Relaxed structures: TiTaSi

In TiTaSi, a fraction x of the Ti atoms was replaced by Hf. Every composition used one cell of 12 atoms with 4 of these sites, and the atoms and the lattice relaxed.

TiTaSi (I4/mmm), relaxed in SG4 (VASP):
{"group": "I4/mmm", "cell": {"a": 3.732, "c": 13.993}, "sites": [["Si", "4e", 0, 0, 0.3594], ["Ta", "4c", 0, 0.5, 0], ["Ti", "4e", 0, 0, 0.1759]]}

HfTi3Ta4Si4 (Amm2), relaxed in PBEsol (Quantum ESPRESSO):
{"group": "Amm2", "cell": {"a": 5.298, "b": 5.297, "c": 14.125}, "sites": [["Hf", "2a", 0, 0, 0.8219], ["Si", "2a", 0, 0, 0.361], ["Si", "2a", 0, 0, 0.6365], ["Si", "2b", 0.5, 0, 0.141], ["Si", "2b", 0.5, 0, 0.8608], ["Ta", "8f", 0.2506, 0.2499, 0.0006], ["Ti", "2a", 0, 0, 0.176], ["Ti", "2b", 0.5, 0, 0.3245], ["Ti", "2b", 0.5, 0, 0.6757]]}

HfTi3Ta4Si4 (Amm2), relaxed in SG4 (VASP):
{"group": "Amm2", "cell": {"a": 5.305, "b": 5.304, "c": 14.138}, "sites": [["Hf", "2a", 0, 0, 0.8218], ["Si", "2a", 0, 0, 0.3613], ["Si", "2a", 0, 0, 0.6364], ["Si", "2b", 0.5, 0, 0.1406], ["Si", "2b", 0.5, 0, 0.8611], ["Ta", "8f", 0.2506, 0.2499, 0.0006], ["Ti", "2a", 0, 0, 0.1762], ["Ti", "2b", 0.5, 0, 0.3242], ["Ti", "2b", 0.5, 0, 0.6759]]}

HfTiTa2Si2 (Fmm2), relaxed in r2SCAN (VASP):
{"group": "Fmm2", "cell": {"a": 5.362, "b": 5.363, "c": 14.33}, "sites": [["Hf", "4a", 0, 0, 0.8221], ["Si", "4a", 0, 0, 0.363], ["Si", "4a", 0, 0, 0.6366], ["Ta", "8b", 0.25, 0.25, 0.0012], ["Ti", "4a", 0, 0, 0.1759]]}

HfTiTa2Si2 (started in Fmm2), relaxed in PBEsol (Quantum ESPRESSO):
{"group": "I4mm", "cell": {"a": 3.763, "c": 14.261}, "sites": [["Hf", "2a", 0, 0, 0.1779], ["Si", "2a", 0, 0, 0.3632], ["Si", "2a", 0, 0, 0.6373], ["Ta", "4b", 0, 0.5, 0.4988], ["Ti", "2a", 0, 0, 0.824]]}

HfTiTa2Si2 (started in Fmm2), relaxed in SG4 (VASP):
{"group": "I4mm", "cell": {"a": 3.768, "c": 14.27}, "sites": [["Hf", "2a", 0, 0, 0.178], ["Si", "2a", 0, 0, 0.3634], ["Si", "2a", 0, 0, 0.637], ["Ta", "4b", 0, 0.5, 0.4989], ["Ti", "2a", 0, 0, 0.8238]]}

Hf3TiTa4Si4 (Amm2), relaxed in PBEsol (Quantum ESPRESSO):
{"group": "Amm2", "cell": {"a": 5.347, "b": 5.346, "c": 14.378}, "sites": [["Hf", "2a", 0, 0, 0.8223], ["Hf", "2b", 0.5, 0, 0.322], ["Hf", "2b", 0.5, 0, 0.6779], ["Si", "2a", 0, 0, 0.3628], ["Si", "2a", 0, 0, 0.6355], ["Si", "2b", 0.5, 0, 0.1354], ["Si", "2b", 0.5, 0, 0.866], ["Ta", "8f", 0.2495, 0.25, 0.0006], ["Ti", "2a", 0, 0, 0.1759]]}

Hf3TiTa4Si4 (Amm2), relaxed in SG4 (VASP):
{"group": "Amm2", "cell": {"a": 5.353, "b": 5.352, "c": 14.385}, "sites": [["Hf", "2a", 0, 0, 0.8222], ["Hf", "2b", 0.5, 0, 0.3219], ["Hf", "2b", 0.5, 0, 0.678], ["Si", "2a", 0, 0, 0.363], ["Si", "2a", 0, 0, 0.6354], ["Si", "2b", 0.5, 0, 0.1352], ["Si", "2b", 0.5, 0, 0.8661], ["Ta", "8f", 0.2496, 0.25, 0.5005], ["Ti", "2a", 0, 0, 0.1761]]}

HfTaSi (Fmmm), relaxed in r2SCAN (VASP):
{"group": "Fmmm", "cell": {"a": 5.403, "b": 5.404, "c": 14.55}, "sites": [["Hf", "8i", 0, 0, 0.1777], ["Si", "8i", 0, 0, 0.3659], ["Ta", "8e", 0.25, 0.25, 0]]}

HfTaSi (started in Fmmm), relaxed in PBEsol (Quantum ESPRESSO):
{"group": "I4/mmm", "cell": {"a": 3.797, "c": 14.485}, "sites": [["Hf", "4e", 0, 0, 0.1778], ["Si", "4e", 0, 0, 0.3659], ["Ta", "4c", 0, 0.5, 0]]}

HfTaSi (Fmmm), relaxed in SG4 (VASP):
{"group": "Fmmm", "cell": {"a": 5.373, "b": 5.374, "c": 14.491}, "sites": [["Hf", "8i", 0, 0, 0.1779], ["Si", "8i", 0, 0, 0.366], ["Ta", "8e", 0.25, 0.25, 0]]}
